Relaxed structures: Ba2IrMnO6

One point defect at a time was put into Ba2IrMnO6: Mn vacancy; Ir vacancy. The perfect cell has 40 atoms. Its lattice was held, and the atoms relaxed.

Ba2IrMnO6 (Fm-3m), spin-polarized, relaxed in r2SCAN:
{"group": "Fm-3m", "cell": {"a": 8.03}, "sites": [["Ba", "8c", 0.25, 0.25, 0.25], ["Ir", "4b", 0, 0, 0.5], ["Mn", "4a", 0, 0, 0], ["O", "24e", 0, 0, 0.2519]]}

Ba2IrMnO6 (Fm-3m), spin-polarized, relaxed in PBEsol (doubtful):
{"group": "Fm-3m", "cell": {"a": 7.898}, "sites": [["Ba", "8c", 0.25, 0.25, 0.25], ["Ir", "4b", 0, 0, 0.5], ["Mn", "4a", 0, 0, 0], ["O", "24e", 0, 0, 0.2468]]}

Ba2IrMnO6 (Fm-3m), spin-polarized, relaxed in r2SCAN+rVV10:
{"group": "Fm-3m", "cell": {"a": 7.984}, "sites": [["Ba", "8c", 0.25, 0.25, 0.25], ["Ir", "4b", 0, 0, 0.5], ["Mn", "4a", 0, 0, 0], ["O", "24e", 0, 0, 0.2509]]}

A neutral Mn vacancy in Ba2IrMnO6 (Fm-3m), 40-atom cell, spin-polarized, relaxed in r2SCAN:
{"group": "Pm-3m", "cell": {"a": 8.03}, "sites": [["Ba", "8g", 0.244, 0.244, 0.244], ["Ir", "1b", 0.5, 0.5, 0.5], ["Ir", "3d", 0, 0, 0.5], ["Mn", "3c", 0, 0.5, 0.5], ["O", "6e", 0, 0, 0.2681], ["O", "6f", 0.2535, 0.5, 0.5], ["O", "12h", 0, 0.2519, 0.5]]}

A neutral Mn vacancy in Ba2IrMnO6 (Fm-3m), 40-atom cell, spin-polarized, relaxed in PBEsol (doubtful):
{"group": "Pm-3m", "cell": {"a": 7.898}, "sites": [["Ba", "8g", 0.2451, 0.2451, 0.2451], ["Ir", "1b", 0.5, 0.5, 0.5], ["Ir", "3d", 0, 0, 0.5], ["Mn", "3c", 0, 0.5, 0.5], ["O", "6e", 0, 0, 0.2645], ["O", "6f", 0.2487, 0.5, 0.5], ["O", "12h", 0, 0.2536, 0.5]]}

A neutral Mn vacancy in Ba2IrMnO6 (Fm-3m), 40-atom cell, spin-polarized, relaxed in r2SCAN+rVV10:
{"group": "Pm-3m", "cell": {"a": 7.984}, "sites": [["Ba", "8g", 0.2439, 0.2439, 0.2439], ["Ir", "1b", 0.5, 0.5, 0.5], ["Ir", "3d", 0, 0, 0.5], ["Mn", "3c", 0, 0.5, 0.5], ["O", "6e", 0, 0, 0.2666], ["O", "6f", 0.2524, 0.5, 0.5], ["O", "12h", 0, 0.2526, 0.5]]}

A neutral Ir vacancy in Ba2IrMnO6 (Fm-3m), 40-atom cell, spin-polarized, relaxed in r2SCAN:
{"group": "Pm-3m", "cell": {"a": 8.03}, "sites": [["Ba", "8g", 0.2609, 0.2609, 0.2609], ["Ir", "3d", 0, 0, 0.5], ["Mn", "1a", 0, 0, 0], ["Mn", "3c", 0, 0.5, 0.5], ["O", "6e", 0, 0, 0.2543], ["O", "6f", 0.2201, 0.5, 0.5], ["O", "12h", 0, 0.2443, 0.5]]}

A neutral Ir vacancy in Ba2IrMnO6 (Fm-3m), 40-atom cell, spin-polarized, relaxed in PBEsol (doubtful):
{"group": "Pm-3m", "cell": {"a": 7.898}, "sites": [["Ba", "8g", 0.2609, 0.2609, 0.2609], ["Ir", "3d", 0, 0, 0.5], ["Mn", "1a", 0, 0, 0], ["Mn", "3c", 0, 0.5, 0.5], ["O", "6e", 0, 0, 0.2497], ["O", "6f", 0.2234, 0.5, 0.5], ["O", "12h", 0, 0.2487, 0.5]]}

A neutral Ir vacancy in Ba2IrMnO6 (Fm-3m), 40-atom cell, spin-polarized, relaxed in r2SCAN+rVV10:
{"group": "Pm-3m", "cell": {"a": 7.984}, "sites": [["Ba", "8g", 0.261, 0.261, 0.261], ["Ir", "3d", 0, 0, 0.5], ["Mn", "1a", 0, 0, 0], ["Mn", "3c", 0, 0.5, 0.5], ["O", "6e", 0, 0, 0.2512], ["O", "6f", 0.2217, 0.5, 0.5], ["O", "12h", 0, 0.246, 0.5]]}
